SbGa3P4 (P3m1)

SbGa3P4 was built from InGa3P4 (P3m1; itself made from GaP by substitution) by replacing In by Sb.

Method
The geometry is from r2SCAN (our DFT code, 500 eV cutoff) under symmetry constraints. Values from the hybrid HSE06 (our DFT code), PBEsol (our DFT code) and the machine-learned potential PET-OMat-S follow a separate relaxation.

Computing times, on virtual CPUs of a shared AMD EPYC server
Method | k-points | One run
r2SCAN (our DFT code) | 11×11×3 | 61 s on 1 CPU
r2SCAN (VASP) | 11×11×3 | not given
PBEsol (our DFT code) | 11×11×3 | 35 s on 1 CPU
revTPSS (VASP) | 11×11×3 | not given
HSE06 (our DFT code) | 10×10×3 | 78 s on 6 CPUs
PET-OMat-S | n/a | under 1 s on 1 CPU
One run is the wall time to compute the 8-atom cell from scratch, at fixed geometry with those k-points, plus any analysis of its bands, orbitals and charges, which differs between methods.

A machine-learned potential finds that this structure, once disturbed, distorts and gains at least 50 meV per atom. The formation energy's elemental references include orthorhombic P. HSE06 tends to make a metal's bands too wide and its moments too large, so a GGA is often nearer to measurement. The density of states is a broadened average over interpolated bands, and can be 20% or more from the value at the Fermi level itself.

Structure
{"space_group": "P3m1 (No. 156)", "abc_angstrom": [3.855, 3.855, 14.126], "angles": [90, 90, 120], "sites": [["P", "1b", 0.3333, 0.6667, 0.4244], ["P", "1a", 0, 0, 0.1996], ["P", "1b", 0.3333, 0.6667, 0.9739], ["P", "1a", 0, 0, 0.6483], ["Ga", "1b", 0.3333, 0.6667, 0.2521], ["Ga", "1a", 0, 0, 0.0268], ["Ga", "1a", 0, 0, 0.4764], ["Sb", "1b", 0.3333, 0.6667, 0.7464]]}

Properties
Method | Formation energy (eV/atom) | Volume per atom (Å³) | Density of states at E_F (states/eV per atom) | Highest phonon at Γ (cm⁻¹)
r2SCAN | −0.205 | 22.73 | 0.28 | 369
HSE06 | −0.187 | 22.83 | 0.15 | 376
PBEsol | −0.129 | 22.32 | 0.32 | 364
PET-OMat-S | −0.162 | 23.23 | n/a | 351

It has no band gap in r2SCAN. It has none in HSE06 either.

Stability
At 0 K, r2SCAN finds it unstable, with imaginary vibration at the zone centre (down to 28i cm⁻¹).